Relaxed structures: In2Ga4P3Sb3

The amount of Al in In2Ga4P3Sb3 was varied, by putting it in place of one Ga atom (next to 3 P and 1 Sb) in cells of 48 and 12 atoms. In each cell the atoms and the lattice relaxed.

In2Ga4P3Sb3 (P3m1), relaxed in GAM (VASP):
{"group": "P3m1", "cell": {"a": 4.285, "c": 21.115}, "sites": [["Ga", "1a", 0, 0, 0.0089], ["Ga", "1b", "1/3", "2/3", 0.3301], ["Ga", "1c", "2/3", "1/3", 0.1545], ["Ga", "1c", "2/3", "1/3", 0.6673], ["In", "1a", 0, 0, 0.5145], ["In", "1b", "1/3", "2/3", 0.8209], ["P", "1b", "1/3", "2/3", 0.6999], ["P", "1c", "2/3", "1/3", 0.0414], ["P", "1c", "2/3", "1/3", 0.554], ["Sb", "1a", 0, 0, 0.3767], ["Sb", "1a", 0, 0, 0.8803], ["Sb", "1b", "1/3", "2/3", 0.2015]]}

In2Ga4P3Sb3 (P3m1), relaxed in HSE12s+SOC (our DFT code):
{"group": "P3m1", "cell": {"a": 4.196, "c": 20.709}, "sites": [["Ga", "1a", 0, 0, 0.0105], ["Ga", "1b", "1/3", "2/3", 0.3298], ["Ga", "1c", "2/3", "1/3", 0.1565], ["Ga", "1c", "2/3", "1/3", 0.6668], ["In", "1a", 0, 0, 0.5118], ["In", "1b", "1/3", "2/3", 0.8216], ["P", "1b", "1/3", "2/3", 0.6993], ["P", "1c", "2/3", "1/3", 0.0419], ["P", "1c", "2/3", "1/3", 0.5523], ["Sb", "1a", 0, 0, 0.3755], ["Sb", "1a", 0, 0, 0.8818], ["Sb", "1b", "1/3", "2/3", 0.2022]]}

Al substituting for Ga (next to 3 P and 1 Sb) in In2Ga4P3Sb3 (P3m1), 6.25% Al, relaxed in r2SCAN (our DFT code):
{"group": "P3m1", "cell": {"a": 8.398, "c": 20.709}, "sites": [["Al", "1a", 0, 0, 0.011], ["Ga", "1b", "1/3", "2/3", 0.1559], ["Ga", "1b", "1/3", "2/3", 0.6672], ["Ga", "1c", "2/3", "1/3", 0.3296], ["Ga", "3d", 0.0001, 0.5001, 0.0105], ["Ga", "3d", 0.1667, 0.3334, 0.3295], ["Ga", "3d", 0.3333, 0.1666, 0.6671], ["Ga", "3d", 0.3335, 0.1668, 0.1562], ["In", "1a", 0, 0, 0.512], ["In", "1c", "2/3", "1/3", 0.8212], ["In", "3d", 0, 0.5, 0.5121], ["In", "3d", 0.1665, 0.333, 0.8213], ["P", "1b", "1/3", "2/3", 0.0418], ["P", "1b", "1/3", "2/3", 0.5529], ["P", "1c", "2/3", "1/3", 0.6988], ["P", "3d", 0.1666, 0.3333, 0.6989], ["P", "3d", 0.3328, 0.1664, 0.0419], ["P", "3d", 0.3333, 0.1666, 0.5528], ["Sb", "1a", 0, 0, 0.3753], ["Sb", "1a", 0, 0, 0.8825], ["Sb", "1c", "2/3", "1/3", 0.2022], ["Sb", "3d", 0, 0.5, 0.3754], ["Sb", "3d", 0.1667, 0.3334, 0.2021], ["Sb", "3d", 0.5, 0.0001, 0.8821]]}

Al substituting for Ga (next to 3 P and 1 Sb) in In2Ga4P3Sb3 (P3m1), 6.25% Al, relaxed in PBEsol (our DFT code):
{"group": "P3m1", "cell": {"a": 8.363, "c": 20.623}, "sites": [["Al", "1a", 0, 0, 0.0114], ["Ga", "1b", "1/3", "2/3", 0.1557], ["Ga", "1b", "1/3", "2/3", 0.6676], ["Ga", "1c", "2/3", "1/3", 0.3299], ["Ga", "3d", 0.0001, 0.5001, 0.0105], ["Ga", "3d", 0.1667, 0.3334, 0.3296], ["Ga", "3d", 0.3333, 0.1666, 0.6674], ["Ga", "3d", 0.3337, 0.1668, 0.156], ["In", "1a", 0, 0, 0.5121], ["In", "1c", "2/3", "1/3", 0.8209], ["In", "3d", 0.0001, 0.5, 0.5123], ["In", "3d", 0.1664, 0.3329, 0.8211], ["P", "1b", "1/3", "2/3", 0.0414], ["P", "1b", "1/3", "2/3", 0.5529], ["P", "1c", "2/3", "1/3", 0.6985], ["P", "3d", 0.1666, 0.3332, 0.6987], ["P", "3d", 0.3333, 0.1666, 0.5528], ["P", "3d", 0.3334, 0.1667, 0.0415], ["Sb", "1a", 0, 0, 0.3756], ["Sb", "1a", 0, 0, 0.8825], ["Sb", "1c", "2/3", "1/3", 0.2025], ["Sb", "3d", 0.0001, 0.5001, 0.3757], ["Sb", "3d", 0.1667, 0.3334, 0.2021], ["Sb", "3d", 0.5, 0.0001, 0.882]]}

Al substituting for Ga (next to 3 P and 1 Sb) in In2Ga4P3Sb3 (P3m1), 6.25% Al, relaxed in GAM (VASP):
{"group": "P3m1", "cell": {"a": 8.564, "c": 21.108}, "sites": [["Al", "1a", 0, 0, 0.0107], ["Ga", "1b", "1/3", "2/3", 0.1544], ["Ga", "1b", "1/3", "2/3", 0.6675], ["Ga", "1c", "2/3", "1/3", 0.3299], ["Ga", "3d", 0.0008, 0.5004, 0.0091], ["Ga", "3d", 0.1667, 0.3334, 0.3301], ["Ga", "3d", 0.3329, 0.1664, 0.1544], ["Ga", "3d", 0.3331, 0.1666, 0.6673], ["In", "1a", 0, 0, 0.5144], ["In", "1c", "2/3", "1/3", 0.8203], ["In", "3d", 0.1659, 0.3318, 0.8208], ["In", "3d", 0.5, 0, 0.5145], ["P", "1b", "1/3", "2/3", 0.0412], ["P", "1b", "1/3", "2/3", 0.554], ["P", "1c", "2/3", "1/3", 0.6995], ["P", "3d", 0.1664, 0.3329, 0.6999], ["P", "3d", 0.3297, 0.1648, 0.041], ["P", "3d", 0.3333, 0.1666, 0.5539], ["Sb", "1a", 0, 0, 0.3766], ["Sb", "1a", 0, 0, 0.8822], ["Sb", "1c", "2/3", "1/3", 0.2011], ["Sb", "3d", 0.1667, 0.3335, 0.2016], ["Sb", "3d", 0.5, 0, 0.8802], ["Sb", "3d", 0.5, 0.0001, 0.3767]]}

Al substituting for Ga (next to 3 P and 1 Sb) in In2Ga4P3Sb3 (P3m1), 6.25% Al, relaxed in HSE12s+SOC (our DFT code):
{"group": "P3m1", "cell": {"a": 8.387, "c": 20.716}, "sites": [["Al", "1a", 0, 0, 0.0102], ["Ga", "1b", "1/3", "2/3", 0.1562], ["Ga", "1b", "1/3", "2/3", 0.6671], ["Ga", "1c", "2/3", "1/3", 0.3298], ["Ga", "3d", 0, 0.5, 0.0092], ["Ga", "3d", 0.1667, 0.3333, 0.3297], ["Ga", "3d", 0.3334, 0.1667, 0.6669], ["Ga", "3d", 0.3336, 0.1668, 0.1562], ["In", "1a", 0, 0, 0.5119], ["In", "1c", "2/3", "1/3", 0.8222], ["In", "3d", 0.0001, 0.5, 0.512], ["In", "3d", 0.1662, 0.3325, 0.8223], ["P", "1b", "1/3", "2/3", 0.0418], ["P", "1b", "1/3", "2/3", 0.5527], ["P", "1c", "2/3", "1/3", 0.6997], ["P", "3d", 0.1666, 0.3332, 0.6998], ["P", "3d", 0.3327, 0.1664, 0.0417], ["P", "3d", 0.3333, 0.1667, 0.5526], ["Sb", "1a", 0, 0, 0.3756], ["Sb", "1a", 0, 0, 0.8822], ["Sb", "1c", "2/3", "1/3", 0.2024], ["Sb", "3d", 0.0001, 0.5, 0.3757], ["Sb", "3d", 0.0001, 0.5001, 0.8813], ["Sb", "3d", 0.1667, 0.3333, 0.2022]]}

Al substituting for Ga (next to 3 P and 1 Sb) in In2Ga4P3Sb3 (P3m1), 25% Al, relaxed in r2SCAN (our DFT code):
12
Lattice="2.098 -3.6338 0 -4.196 0 0 0 0 -20.7209" pbc="T T T"
Sb 0 0 -18.27
In -2.098 -1.211 -17.028
P -2.098 -1.211 -14.49
Ga 0 -2.423 -13.827
P 0 -2.423 -11.459
In 0 0 -10.613
Sb 0 0 -7.781
Ga -2.098 -1.211 -6.831
Sb -2.098 -1.211 -4.192
Ga 0 -2.423 -3.234
P 0 -2.423 -0.859
Al 0 0 -0.2

Al substituting for Ga (next to 3 P and 1 Sb) in In2Ga4P3Sb3 (P3m1), 25% Al, relaxed in PBEsol (our DFT code):
12
Lattice="2.0901 -3.6202 0 -4.1802 0 0 0 0 -20.6383" pbc="T T T"
Sb 0 0 -18.202
In -2.09 -1.207 -16.947
P -2.09 -1.207 -14.422
Ga 0 -2.413 -13.772
P 0 -2.413 -11.409
In 0 0 -10.574
Sb 0 0 -7.757
Ga -2.09 -1.207 -6.805
Sb -2.09 -1.207 -4.176
Ga 0 -2.413 -3.218
P 0 -2.413 -0.849
Al 0 0 -0.219

Al substituting for Ga (next to 3 P and 1 Sb) in In2Ga4P3Sb3 (P3m1), 25% Al, relaxed in GAM (VASP):
12
Lattice="2.1357 -3.6992 0 -4.2714 0 0 0 0 -21.0918" pbc="T T T"
Sb 0 0 -18.591
In -2.136 -1.233 -17.324
P -2.136 -1.233 -14.769
Ga 0 -2.466 -14.076
P 0 -2.466 -11.683
In 0 0 -10.85
Sb 0 0 -7.943
Ga -2.136 -1.233 -6.957
Sb -2.136 -1.233 -4.245
Ga 0 -2.466 -3.25
P 0 -2.466 -0.846
Al 0 0 -0.199

Al substituting for Ga (next to 3 P and 1 Sb) in In2Ga4P3Sb3 (P3m1), 25% Al, relaxed in r2SCAN+rVV10 (VASP):
12
Lattice="2.0904 -3.6207 0 -4.1808 0 0 0 0 -20.6551" pbc="T T T"
Sb 0 0 -18.21
In -2.09 -1.207 -16.966
P -2.09 -1.207 -14.44
Ga 0 -2.414 -13.789
P 0 -2.414 -11.426
In 0 0 -10.584
Sb 0 0 -7.763
Ga -2.09 -1.207 -6.812
Sb -2.09 -1.207 -4.18
Ga 0 -2.414 -3.219
P 0 -2.414 -0.85
Al 0 0 -0.2

Al substituting for Ga (next to 3 P and 1 Sb) in In2Ga4P3Sb3 (P3m1), 25% Al, relaxed in HSE12s+SOC (our DFT code):
12
Lattice="2.097 -3.6322 0 -4.194 0 0 0 0 -20.7112" pbc="T T T"
Sb 0 0 -18.261
In -2.097 -1.211 -17.013
P -2.097 -1.211 -14.485
Ga 0 -2.421 -13.821
P 0 -2.421 -11.445
In 0 0 -10.61
Sb 0 0 -7.782
Ga -2.097 -1.211 -6.833
Sb -2.097 -1.211 -4.189
Ga 0 -2.421 -3.235
P 0 -2.421 -0.855
Al 0 0 -0.206
